Crystal record: Tb4Ru6CoGe6 (Im-3m)

The starting structure is that of Lu4Ru7Ge6 (Im-3m), with Lu replaced by Tb, and the Ru on one of its sites replaced by Co.

Method
VASP relaxed the atoms and the lattice in PBE, with PBE PAW potentials (Co, Ge_d, Ru_pv, Tb_3), a 520 eV cutoff, Gaussian smearing of 0.1 eV and 5×5×5 k-points along the computed cell's own vectors. The spins are collinear and spin–orbit coupling is left out, so no moment has an orbital part. An atom's moment is the part within a sphere round it, so the atoms' moments needn't add up to the cell's.

Computing times, on virtual CPUs of a shared server
Method | k-points | Work | Runs | Total CPU time
PBE (VASP) | 5×5×5 | 1 cell of 17 atoms, relaxed | 2 | 52 min
A total includes any relaxation, mostly from another method's geometry, and further runs for band edges, spin states, other properties or references, whose cells and meshes can differ.

The 4f electrons of Tb are frozen in the core, as in Tb³⁺, so no computed moment includes theirs. By Hund's rules the free ion has 9 μB, from spin and orbit together, and a crystal's field can lower that. The PBE formation energy is against the pure elements, each relaxed by the same method, and has no fitted corrections. In a test on known compounds, such values lay typically 0.05 eV per atom from measured enthalpies, and over 0.18 in one case of ten. It doesn't show whether the crystal is stable against other compounds.

Structure
The crystal is cubic, Im-3m (No. 229), with a = 8.366 Å. These and the sites are of the conventional cell, and the computed one has 17 atoms.

Element | Site | Position | Spin moment in PBE, without the 4f electrons of Tb (μB)
Co | 2a | 0, 0, 0 | 0.00
Ge | 12e | 0, 0, 0.3149 | 0.00
Ru | 12d | 0, 1/4, 1/2 | 0.00
Tb | 8c | 1/4, 1/4, 1/4 | 0.00

Results
Net spin moment of the 17-atom cell, without the 4f electrons of Tb: PBE gives 0.00 μB
Formation energy: PBE gives −0.553 eV/atom
Volume: PBE gives 17.22 Å³ per atom

In PBE the state given has no atom with a moment of 0.1 μB or more, and no gap or one of under 0.1 eV. Its spins started with sizes of 2.5 μB on Co. The crystal was relaxed from a start with parallel spins. No antiparallel start was tried, and one might keep its moments. The relaxation kept the symmetry of the atoms and their starting spins. Any distortions of under 0.02 Å were then averaged out.